Relaxed structures: PdSe2

Films of PdSe2 with (001) faces were cut to different thicknesses. Each has the bulk's composition, and bare surfaces. The in-plane lattice was held at the bulk's, and all atoms relaxed.

The (001) surface of PdSe2 (Pa-3), 9.4 Å film, relaxed in PBEsol (Quantum ESPRESSO):
18
Lattice="6.155 0 0 0 6.1553 0 0 0 20.68" pbc="T T F"
Se 2.33 2.198 6.487
Se 0.747 5.276 6.487
Pd 0.044 2.973 7.253
Pd 3.034 6.05 7.253
Se 5.465 0.591 7.761
Se 3.767 3.668 7.761
Se 2.369 0.702 9.685
Se 0.709 3.78 9.685
Pd 0 0 10.34
Pd 3.077 3.078 10.34
Se 5.446 2.376 10.995
Se 3.786 5.453 10.995
Se 2.388 2.487 12.919
Se 0.69 5.565 12.919
Pd 3.121 0.105 13.427
Pd 6.111 3.182 13.427
Se 5.408 0.88 14.193
Se 3.825 3.957 14.193

The (001) surface of PdSe2 (Pa-3), 12.5 Å film, relaxed in PBEsol (Quantum ESPRESSO):
24
Lattice="6.155 0 0 0 6.1553 0 0 0 23.8073" pbc="T T F"
Se 2.32 2.249 6.488
Se 0.757 5.326 6.488
Pd 0.048 3.026 7.266
Pd 3.029 6.104 7.266
Se 5.457 0.652 7.752
Se 3.776 3.73 7.752
Se 2.389 0.773 9.69
Se 0.688 3.85 9.69
Pd 6.147 0.084 10.319
Pd 3.085 3.162 10.319
Se 5.451 2.448 11.051
Se 3.781 5.526 11.051
Se 2.374 2.448 12.756
Se 0.704 5.526 12.756
Pd 3.07 0.084 13.489
Pd 0.007 3.162 13.489
Se 5.466 0.773 14.118
Se 3.766 3.85 14.118
Se 2.379 0.652 16.056
Se 0.698 3.73 16.056
Pd 3.126 3.026 16.542
Pd 6.107 6.104 16.542
Se 5.398 2.249 17.319
Se 3.834 5.326 17.319
